Relaxed structures: B5N4As

In B5N4As, one B atom in 25 (next to 4 N) was replaced by Si or Cd. All runs used one cell of 50 atoms, in which the atoms and the lattice relaxed.

B5N4As (Imm2), relaxed in HSE12s:
{"group": "Imm2", "cell": {"a": 2.707, "b": 13.705, "c": 3.815}, "sites": [["As", "2a", 0, 0, 0.2531], ["B", "2b", 0, 0.5, 0.0894], ["B", "4d", 0, 0.12, 0.9762], ["B", "4d", 0, 0.2981, 0.9878], ["N", "4d", 0, 0.2065, 0.2401], ["N", "4d", 0, 0.3882, 0.2497]]}

B5N4As (Imm2), relaxed in HSE06:
{"group": "Imm2", "cell": {"a": 2.716, "b": 13.748, "c": 3.826}, "sites": [["As", "2a", 0, 0, 0.2527], ["B", "2b", 0, 0.5, 0.0891], ["B", "4d", 0, 0.12, 0.9764], ["B", "4d", 0, 0.2981, 0.9878], ["N", "4d", 0, 0.2065, 0.2402], ["N", "4d", 0, 0.3882, 0.2497]]}

Cd substituting for B (next to 4 N) in B5N4As (Imm2), 1 in 25, relaxed in r2SCAN:
50
Lattice="5.4731 -0.0107 -3.9457 2.7416 0.0198 7.8983 -4.1064 -6.9707 -1.9948" pbc="T T T"
B 1.35 -6.975 -5.597
B 2.737 -5.322 -4.033
N 2.736 -4.116 -3.027
N 2.719 -1.55 -2.961
As -2.692 -6.942 -2.923
N 0.016 -4.362 -2.797
B 4.064 -1.695 -2.079
B -1.292 -4.221 -1.994
B 1.335 -4.221 -1.987
B 4.06 -4.163 -2.043
B 1.388 -1.618 -1.985
B -1.341 -6.963 -1.594
B 1.392 -6.962 -1.641
N 4.032 -2.893 -1.06
N -1.375 -5.443 -0.954
N 1.394 -5.449 -0.962
N -1.295 -2.879 -1.04
N 1.352 -2.881 -1.028
As 4.113 -0.055 -0.992
B -0.018 -5.321 -0.088
B 2.731 -5.289 -0.073
B 0 -2.821 -0.09
B 2.712 -2.824 -0.067
N -0.033 -4.124 0.887
N 2.726 -4.077 0.918
N -0.041 -1.521 0.937
N 5.518 -1.508 0.935
As 2.681 -6.925 1.026
N 2.743 -1.563 0.978
B 1.268 -1.68 1.823
B 4.22 -1.688 1.829
B 1.273 -4.149 1.864
B 4.22 -4.149 1.868
B -1.371 -6.876 2.402
B 1.341 -6.923 2.364
N 1.055 -2.895 2.692
N 4.44 -2.9 2.705
N -1.376 -5.383 2.949
N 1.349 -5.396 2.957
N 4.125 -5.408 2.954
As 1.392 -0.011 2.96
As 4.094 -0.02 2.981
B 0.021 -5.284 3.839
B -0.05 -2.83 3.791
B 5.543 -2.829 3.823
Cd 2.742 -2.696 3.826
B 2.748 -5.328 3.886
N 0.028 -4.104 4.814
N 2.749 -1.197 5.23
B 1.385 -1.586 5.898

Cd substituting for B (next to 4 N) in B5N4As (Imm2), 1 in 25, relaxed in PBEsol:
50
Lattice="5.4443 -0.0107 -3.9331 2.7255 0.0196 7.8707 -4.0839 -6.9626 -1.9871" pbc="T T T"
B 1.346 -6.968 -5.564
B 2.719 -5.31 -4.025
N 2.719 -4.109 -3.012
N 2.706 -1.555 -2.954
As -2.671 -6.934 -2.916
N 0.014 -4.36 -2.792
B 4.049 -1.702 -2.079
B -1.302 -4.215 -1.997
B 1.337 -4.215 -1.988
B 4.045 -4.158 -2.04
B 1.387 -1.624 -1.983
B -1.329 -6.953 -1.567
B 1.38 -6.951 -1.619
N 4.013 -2.891 -1.052
N 1.387 -5.441 -0.959
N -1.291 -2.879 -1.037
N 1.348 -2.881 -1.024
As 4.09 -0.055 -0.998
N -1.37 -5.435 -0.95
B -0.016 -5.309 -0.094
B 2.72 -5.279 -0.078
B 0.001 -2.818 -0.092
B 2.699 -2.82 -0.072
N -0.033 -4.117 0.887
N 2.715 -4.073 0.921
N -0.04 -1.524 0.931
N 5.487 -1.511 0.929
As 2.666 -6.919 1.019
N 2.729 -1.562 0.975
B 1.272 -1.682 1.81
B 4.183 -1.69 1.816
B 1.276 -4.148 1.854
B 4.183 -4.149 1.856
B -1.366 -6.862 2.404
B 1.334 -6.918 2.373
N 1.054 -2.892 2.685
N 4.408 -2.899 2.697
N -1.367 -5.372 2.942
N 1.344 -5.386 2.944
N 4.099 -5.401 2.94
As 1.38 -0.01 2.946
As 4.071 -0.02 2.966
B 0.02 -5.272 3.82
B -0.049 -2.821 3.783
B 5.511 -2.823 3.811
Cd 2.727 -2.689 3.825
B 2.73 -5.315 3.859
N 0.031 -4.098 4.805
N 2.734 -1.192 5.219
B 1.365 -1.594 5.872

Cd substituting for B (next to 4 N) in B5N4As (Imm2), 1 in 25, relaxed in HSE12s:
50
Lattice="5.4238 -0.0108 -3.9194 2.7157 0.0198 7.8441 -4.0687 -6.9242 -1.9809" pbc="T T T"
B 1.339 -6.928 -5.548
B 2.71 -5.282 -4.011
N 2.709 -4.087 -3.005
As -2.664 -6.897 -2.903
N 2.695 -1.541 -2.943
N 0.015 -4.334 -2.783
B 4.032 -1.689 -2.07
B -1.291 -4.194 -1.987
B 1.328 -4.194 -1.979
B 4.028 -4.135 -2.034
B 1.382 -1.611 -1.973
B -1.327 -6.914 -1.568
B 1.379 -6.913 -1.614
N 3.997 -2.874 -1.051
N 1.381 -5.412 -0.955
N -1.286 -2.862 -1.034
N 1.343 -2.865 -1.021
As 4.076 -0.055 -0.986
N -1.364 -5.407 -0.947
B -0.017 -5.281 -0.094
B 2.709 -5.25 -0.078
B 0 -2.802 -0.091
B 2.688 -2.805 -0.07
N -0.033 -4.095 0.881
N 2.704 -4.05 0.915
N -0.041 -1.512 0.929
N 5.467 -1.501 0.926
As 2.656 -6.88 1.018
N 2.718 -1.551 0.972
B 1.266 -4.124 1.847
B 4.174 -4.124 1.849
B 1.261 -1.673 1.804
B 4.175 -1.681 1.809
B 1.328 -6.879 2.361
B -1.359 -6.825 2.398
N 1.048 -2.877 2.672
N 4.394 -2.883 2.685
N 1.338 -5.36 2.935
N 4.085 -5.374 2.931
N -1.362 -5.343 2.931
As 1.376 -0.01 2.94
As 4.056 -0.019 2.959
B 2.721 -5.292 3.85
B 0.021 -5.244 3.807
B -0.051 -2.809 3.764
B 5.493 -2.809 3.794
Cd 2.717 -2.672 3.806
N 0.031 -4.076 4.785
N 2.724 -1.186 5.201
B 1.362 -1.581 5.855

Cd substituting for B (next to 4 N) in B5N4As (Imm2), 1 in 25, relaxed in HSE06:
50
Lattice="5.4421 -0.0106 -3.9306 2.725 0.0196 7.8665 -4.0827 -6.9485 -1.9863" pbc="T T T"
B 1.343 -6.953 -5.565
B 2.719 -5.301 -4.021
N 2.718 -4.101 -3.012
N 2.704 -1.547 -2.951
As -2.674 -6.92 -2.911
N 0.015 -4.35 -2.789
B 4.045 -1.694 -2.075
B -1.295 -4.208 -1.992
B 1.333 -4.208 -1.984
B 4.041 -4.149 -2.039
B 1.386 -1.616 -1.978
B -1.332 -6.939 -1.575
B 1.383 -6.938 -1.623
N 4.01 -2.884 -1.054
N 1.386 -5.431 -0.958
N -1.29 -2.871 -1.036
N 1.347 -2.874 -1.023
As 4.089 -0.055 -0.99
N -1.369 -5.425 -0.95
B -0.017 -5.3 -0.093
B 2.718 -5.27 -0.077
B 0 -2.812 -0.091
B 2.697 -2.815 -0.07
N -0.034 -4.11 0.885
N 2.713 -4.065 0.918
N -0.041 -1.518 0.932
N 5.486 -1.506 0.929
As 2.663 -6.904 1.021
N 2.727 -1.558 0.975
B 1.266 -1.677 1.81
B 4.188 -1.686 1.815
B 1.271 -4.138 1.853
B 4.187 -4.138 1.856
B 1.331 -6.903 2.367
B -1.36 -6.849 2.403
N 1.052 -2.886 2.681
N 4.409 -2.892 2.693
N -1.366 -5.362 2.94
N 1.342 -5.378 2.944
N 4.099 -5.392 2.94
As 1.382 -0.01 2.947
As 4.07 -0.02 2.965
B 0.021 -5.263 3.82
B -0.051 -2.818 3.777
B 5.511 -2.819 3.806
Cd 2.726 -2.684 3.818
B 2.73 -5.31 3.862
N 0.031 -4.09 4.799
N 2.733 -1.19 5.215
B 1.368 -1.585 5.872
